Relaxed structures: HfTi2GeO8

One point defect at a time was put into HfTi2GeO8: O vacancy (next to 1 Ge, 1 Hf and 1 Ti); O vacancy (next to 1 Hf and 2 Ti). The perfect cell has 36 atoms. Its lattice was held, and the atoms relaxed.

HfTi2GeO8 (C222), relaxed in PBEsol (Quantum ESPRESSO):
{"group": "C222", "cell": {"a": 5.363, "b": 9.825, "c": 5.374}, "sites": [["Ge", "2b", 0, 0.5, 0], ["Hf", "2d", 0, 0, 0.5], ["O", "4g", 0, 0.2978, 0], ["O", "4h", 0, 0.2106, 0.5], ["O", "8l", 0.2406, 0.4539, 0.237], ["Ti", "4k", 0.25, 0.25, 0.2445]]}

A neutral O vacancy (next to 1 Ge, 1 Hf and 1 Ti) in HfTi2GeO8 (C222), 36-atom cell, relaxed in PBEsol (Quantum ESPRESSO):
35
Lattice="-5.3627 0 5.3741 2.6814 -4.9125 5.3741 2.6814 4.9125 5.3741" pbc="T T T"
O -1.312 -0.373 4.09
Ti 1.343 2.46 4.064
O 1.391 0.44 4.167
O -0.007 1.955 5.349
O 2.631 -2.978 5.36
O 0.01 -1.927 5.395
Ge 0.013 0.002 5.39
O 2.677 2.96 5.436
Ge 2.63 4.882 5.384
O 1.366 -4.484 6.647
O -4.052 -0.342 6.638
Ti -1.388 2.452 6.62
Ti 1.349 -2.448 6.702
O 1.353 -0.455 6.654
O -1.168 0.393 6.785
O -0.027 -2.885 8.028
Hf -2.725 0.042 7.993
O 0.03 2.826 8.038
Hf -0.03 4.834 7.981
O 2.692 -2.056 8.064
Hf 2.687 0.058 8.075
O -2.651 2.098 8.115
O 2.727 2.174 8.094
O -2.602 -1.953 8.157
O -1.486 -4.558 9.375
Ti 1.351 2.518 9.431
Ti -1.307 -2.674 9.454
O 4.034 -0.48 9.497
O 1.37 0.595 9.474
Ge -0.136 0.123 10.587
O -0.053 -2.479 10.744
O -0.014 2.114 10.747
O 1.205 -0.552 11.885
O -1.25 0.594 12.138
Ti -1.315 2.484 12.113

A neutral O vacancy (next to 1 Hf and 2 Ti) in HfTi2GeO8 (C222), 36-atom cell, relaxed in PBEsol (Quantum ESPRESSO):
35
Lattice="-5.3627 0 5.3741 2.6814 -4.9125 5.3741 2.6814 4.9125 5.3741" pbc="T T T"
O -1.282 -0.487 4.078
O 1.355 0.528 4.068
Ti 1.287 2.48 4.103
O 2.67 -2.924 5.36
O 0 -2.018 5.374
Ge 0 -0.025 5.374
O 0 1.918 5.374
O 1.384 -4.483 6.635
Ti -1.287 2.48 6.645
Ti 1.349 -2.461 6.682
O -4.101 -0.456 6.665
O 1.282 -0.487 6.67
O -1.355 0.528 6.681
O 2.774 -2.08 8.018
O 2.642 2.075 8.028
Hf -0.003 -4.91 8.058
O 0.04 -2.837 8.094
O -2.681 -2.08 8.061
Hf -2.681 -0.062 8.061
Hf 2.684 0.003 8.064
O -0.093 2.833 8.105
O 4.118 -0.41 9.432
Ti 1.332 2.452 9.441
O -1.343 -4.446 9.511
Ti -1.318 -2.457 9.454
O -1.261 -0.456 9.457
O 1.297 0.429 9.487
Ge -2.674 -4.9 10.735
O -2.63 2.925 10.671
O -0.052 -1.988 10.826
Ge -0.007 0.012 10.762
O 0.012 1.989 10.763
O -1.338 0.466 11.985
Ti -1.364 2.456 12.042
O 1.245 -0.41 12.064
